Relaxed structures: Ga2Al2AsSb3

One point defect at a time was put into Ga2Al2AsSb3: Ga vacancy (site 2 of 4); Sb-on-As antisite (next to 1 Al and 3 Ga); Sb vacancy (site 6 of 6). The perfect cell has 32 atoms. Its lattice was held, and the atoms relaxed.

Ga2Al2AsSb3 (Pm), relaxed in r2SCAN:
{"group": "Pm", "cell": {"a": 8.55, "b": 4.272, "c": 12.05, "beta": 90.02}, "sites": [["Al", "1a", 0.5007, 0, 0.4982], ["Al", "1a", 0.9992, 0, 0.502], ["Al", "1b", 0.2356, 0.5, 0.2376], ["Al", "1b", 0.7518, 0.5, 0.7673], ["As", "1a", 0.7546, 0, 0.8798], ["As", "1b", 0.9944, 0.5, 0.1197], ["Ga", "1a", 0.5133, 0, 0.9941], ["Ga", "1a", 0.9897, 0, 0.0052], ["Ga", "1b", 0.2485, 0.5, 0.753], ["Ga", "1b", 0.7608, 0.5, 0.2422], ["Sb", "1a", 0.2462, 0, 0.3692], ["Sb", "1a", 0.2485, 0, 0.8798], ["Sb", "1a", 0.7535, 0, 0.3702], ["Sb", "1b", 0.5035, 0.5, 0.1205], ["Sb", "1b", 0.5038, 0.5, 0.6304], ["Sb", "1b", 0.9958, 0.5, 0.6308]]}

Ga2Al2AsSb3 (Pm), relaxed in PBEsol:
{"group": "Pm", "cell": {"a": 8.527, "b": 4.262, "c": 12.004, "beta": 90.0}, "sites": [["Al", "1a", 0.5008, 0, 0.4982], ["Al", "1a", 0.9993, 0, 0.502], ["Al", "1b", 0.2354, 0.5, 0.2373], ["Al", "1b", 0.7515, 0.5, 0.7674], ["As", "1a", 0.7549, 0, 0.8799], ["As", "1b", 0.9941, 0.5, 0.1193], ["Ga", "1a", 0.5135, 0, 0.9941], ["Ga", "1a", 0.99, 0, 0.0052], ["Ga", "1b", 0.2484, 0.5, 0.7532], ["Ga", "1b", 0.7608, 0.5, 0.2422], ["Sb", "1a", 0.2465, 0, 0.3691], ["Sb", "1a", 0.2488, 0, 0.8801], ["Sb", "1a", 0.7535, 0, 0.37], ["Sb", "1b", 0.5034, 0.5, 0.1206], ["Sb", "1b", 0.5036, 0.5, 0.6305], ["Sb", "1b", 0.9957, 0.5, 0.6309]]}

A neutral Ga vacancy (site 2 of 4) in Ga2Al2AsSb3 (Pm), 32-atom cell, relaxed in r2SCAN:
31
Lattice="0 -8.5448 0 8.5498 0 0.0012 0.0017 4.2724 12.0496" pbc="T T T"
Ga 0.111 -4.272 0.067
Ga 0.104 0 0.086
Sb 4.335 -6.605 1.23
Sb 4.335 -1.94 1.23
As 0.08 -6.41 1.451
As 0.08 -2.135 1.451
Ga 2.151 -6.459 2.825
Al 6.525 -6.412 2.815
Ga 2.151 -2.085 2.825
Al 6.525 -2.132 2.815
Sb 2.19 -4.272 4.368
Sb 6.446 -4.272 4.423
Sb 6.435 0 4.436
Sb 2.105 0 4.471
Al 0.05 -4.272 5.99
Al 4.287 -4.272 6.012
Al 4.273 0 6.026
Al 8.515 0 6.08
Sb 8.536 -2.174 7.625
Sb 4.205 -2.144 7.626
Sb 4.205 2.144 7.626
Sb 8.536 2.174 7.625
Ga 6.363 -2.215 9.168
Ga 6.363 2.215 9.168
Al 2.079 -2.18 9.306
Al 2.079 2.18 9.306
As 2.11 0 10.605
Sb 6.438 0 10.606
As 2.067 -4.272 10.666
Sb 6.251 -4.272 10.891
Ga 4.177 0 12.012

A neutral Ga vacancy (site 2 of 4) in Ga2Al2AsSb3 (Pm), 32-atom cell, relaxed in PBEsol:
31
Lattice="0 -8.5233 0 8.5272 0 0.0001 0.0002 4.2617 12.0038" pbc="T T T"
Ga 4.162 -4.262 -0.001
Ga 0.11 -4.262 0.064
Ga 0.095 0 0.067
Sb 4.322 -6.667 1.169
Sb 4.322 -1.857 1.169
As 0.078 -6.397 1.434
As 0.078 -2.126 1.434
Ga 2.151 -6.451 2.797
Al 6.493 -6.404 2.785
Ga 2.151 -2.072 2.797
Al 6.493 -2.119 2.785
Sb 2.196 -4.262 4.325
Sb 6.42 -4.262 4.385
Sb 6.427 0 4.418
Sb 2.097 0 4.452
Al 0.054 -4.262 5.945
Al 4.276 -4.262 5.987
Al 4.266 0 6
Al 8.494 0 6.081
Sb 8.513 -2.184 7.61
Sb 4.189 -2.138 7.6
Sb 4.189 2.138 7.6
Sb 8.513 2.184 7.61
Ga 6.338 -2.225 9.145
Ga 6.338 2.225 9.145
Al 2.079 -2.189 9.292
Al 2.079 2.189 9.292
As 2.11 0 10.571
Sb 6.411 0 10.575
As 2.132 -4.262 10.693
Sb 6.183 -4.262 10.9

A neutral Sb-on-As antisite (next to 1 Al and 3 Ga) in Ga2Al2AsSb3 (Pm), 32-atom cell, relaxed in r2SCAN:
32
Lattice="0 -8.5448 0 8.5498 0 0.0012 0.0017 4.2724 12.0496" pbc="T T T"
Sb 0.04 -6.409 1.447
Sb 4.236 -6.409 1.442
As 0.05 -2.136 1.435
Sb 4.245 -2.136 1.45
Ga 2.047 -2.136 2.91
Al 6.534 -2.136 2.852
Ga 2.14 -6.409 3.008
Al 6.413 -6.409 2.958
Sb 2.123 -4.244 4.486
Sb 6.429 -4.241 4.478
Sb 2.123 -0.028 4.486
Sb 6.429 -0.032 4.478
Al 4.269 -4.229 6.03
Al 4.269 -0.044 6.03
Al 0.008 -4.271 6.051
Al 0.008 -0.001 6.051
Sb 4.236 2.136 7.542
Sb 0.039 -2.136 7.605
Sb 0.031 2.136 7.594
Sb 4.251 -2.136 7.654
Ga 6.395 2.136 9.028
Ga 6.446 -2.136 9.099
Al 2.146 2.136 9.203
Al 2.116 -2.136 9.258
As 2.117 -4.296 10.57
Sb 6.421 -4.3 10.579
As 2.117 0.024 10.57
Sb 6.421 0.027 10.579
Ga 4.165 -4.281 11.971
Ga 4.165 0.009 11.971
Ga 0.099 0.094 12.045
Ga 0.099 4.179 12.045

A neutral Sb-on-As antisite (next to 1 Al and 3 Ga) in Ga2Al2AsSb3 (Pm), 32-atom cell, relaxed in PBEsol:
32
Lattice="0 -8.5233 0 8.5272 0 0.0001 0.0002 4.2617 12.0038" pbc="T T T"
Sb 0.04 -6.392 1.439
Sb 4.225 -6.392 1.435
As 0.052 -2.131 1.426
Sb 4.235 -2.131 1.444
Al 6.519 -2.131 2.836
Al 6.396 -6.392 2.946
Ga 2.041 -2.131 2.897
Ga 2.135 -6.392 2.996
Sb 2.117 -4.232 4.466
Sb 6.41 -4.227 4.46
Sb 2.117 -0.03 4.466
Sb 6.41 -0.034 4.46
Al 0.007 -4.262 6.028
Al 4.256 -4.213 6.007
Al 0.007 0 6.028
Al 4.256 -0.049 6.007
Sb 4.222 2.131 7.507
Sb 0.04 -2.131 7.576
Sb 4.242 -2.131 7.634
Sb 0.029 2.131 7.569
Ga 6.373 2.131 8.992
Ga 6.433 -2.131 9.069
Al 2.109 -2.131 9.226
Al 2.141 2.131 9.167
As 2.109 -4.286 10.531
Sb 6.402 -4.29 10.541
As 2.109 0.024 10.531
Sb 6.402 0.029 10.541
Ga 4.153 -4.27 11.925
Ga 4.153 0.008 11.925
Ga 0.095 0.094 11.998
Ga 0.095 4.168 11.998

A neutral Sb vacancy (site 6 of 6) in Ga2Al2AsSb3 (Pm), 32-atom cell, relaxed in r2SCAN:
31
Lattice="0 -8.5448 0 8.5498 0 0.0012 0.0017 4.2724 12.0496" pbc="T T T"
Ga 8.533 -4.261 0.022
Ga 8.533 -0.011 0.022
Ga 3.908 -8.318 0.248
Ga 3.908 -4.5 0.248
As 0.229 -6.409 1.346
As 0.069 -2.136 1.432
Sb 4.201 -2.136 1.481
Ga 2.673 -6.409 2.15
Al 6.549 -2.136 2.795
Ga 2.045 -2.136 3.015
Al 7.173 -6.409 3.17
Sb 2.181 -4.462 4.274
Sb 2.181 0.19 4.274
Sb 6.461 -4.24 4.452
Sb 6.461 -0.032 4.452
Al 0.102 -4.346 6.004
Al 4.222 -4.298 5.975
Al 4.222 0.026 5.975
Al 0.102 0.073 6.004
Sb 0.051 -2.136 7.523
Sb 4.224 -2.136 7.552
Sb 4.186 2.136 7.611
Sb 8.469 2.136 7.703
Ga 6.411 -2.136 9.055
Al 2.092 -2.136 9.228
Ga 6.259 2.136 9.247
Al 2.08 2.136 9.282
As 2.03 -4.248 10.62
As 2.03 -0.025 10.62
Sb 6.218 -4.186 10.74
Sb 6.218 -0.087 10.74

A neutral Sb vacancy (site 6 of 6) in Ga2Al2AsSb3 (Pm), 32-atom cell, relaxed in PBEsol:
31
Lattice="0 -8.5233 0 8.5272 0 0.0001 0.0002 4.2617 12.0038" pbc="T T T"
Ga 8.5 -4.252 0.023
Ga 8.5 -0.009 0.023
Ga 3.889 -8.274 0.265
Ga 3.889 -4.511 0.265
As 0.262 -6.392 1.337
As 0.082 -2.131 1.421
Sb 4.195 -2.131 1.47
Ga 2.72 -6.392 2.07
Al 6.54 -2.131 2.777
Ga 2.044 -2.131 3.015
Al 7.219 -6.392 3.202
Sb 2.166 -4.491 4.223
Sb 2.166 0.229 4.223
Sb 6.437 -4.222 4.444
Sb 6.437 -0.04 4.444
Al 4.189 -4.292 5.942
Al 4.189 0.03 5.942
Al 0.105 -4.345 5.978
Al 0.105 0.083 5.978
Sb 0.06 -2.131 7.488
Sb 4.207 -2.131 7.515
Sb 4.165 2.131 7.584
Sb 8.429 2.131 7.69
Ga 6.396 -2.131 9.01
Al 2.089 -2.131 9.197
Ga 6.222 2.131 9.231
Al 2.069 2.131 9.252
As 2.02 -4.236 10.587
As 2.02 -0.026 10.587
Sb 6.181 -4.166 10.71
Sb 6.181 -0.095 10.71
